Relaxed structures: WMoO6

Biaxial strain was applied to WMoO6 in the (001) plane. Positive strain is tensile. The atoms and the rest of the lattice relaxed, so that the only stress is the imposed one.

WMoO6 (P4/n), -1.2% biaxial strain in the (001) plane, relaxed in PBEsol (GPAW):
{"group": "P4/n", "origin": 2, "cell": {"a": 5.126, "c": 8.03}, "sites": [["Mo", "2c", 0.25, 0.25, 0.7085], ["O", "2c", 0.25, 0.25, 0.4956], ["O", "2c", 0.25, 0.25, 0.9945], ["O", "8g", 0.0573, 0.5584, 0.2516], ["W", "2c", 0.25, 0.25, 0.2099]]}

WMoO6 (P4/n), +1.2% biaxial strain in the (001) plane, relaxed in PBEsol (GPAW):
{"group": "P4/n", "origin": 2, "cell": {"a": 5.25, "c": 7.962}, "sites": [["Mo", "2c", 0.25, 0.25, 0.7124], ["O", "2c", 0.25, 0.25, 0.4972], ["O", "2c", 0.25, 0.25, 0.9961], ["O", "8g", 0.0342, 0.5352, 0.2516], ["W", "2c", 0.25, 0.25, 0.2137]]}

WMoO6 (P4/n), +2.4% biaxial strain in the (001) plane, relaxed in PBEsol (GPAW):
{"group": "P4/n", "origin": 2, "cell": {"a": 5.312, "c": 7.942}, "sites": [["Mo", "2c", 0.25, 0.25, 0.7139], ["O", "2c", 0.25, 0.25, 0.4979], ["O", "2c", 0.25, 0.25, 0.9968], ["O", "8g", 0.0022, 0.5032, 0.2517], ["W", "2c", 0.25, 0.25, 0.2152]]}

WMoO6 (P4/n), +2.4% biaxial strain in the (001) plane, other dimensions held, relaxed in PBEsol (GPAW):
{"group": "P4/nmm", "origin": 2, "cell": {"a": 5.312, "c": 7.988}, "sites": [["Mo", "2c", 0.25, 0.25, 0.7133], ["O", "2c", 0.25, 0.25, 0.4988], ["O", "2c", 0.25, 0.25, 0.9977], ["O", "8j", 0.0005, 0.0005, 0.7483], ["W", "2c", 0.25, 0.25, 0.2146]]}
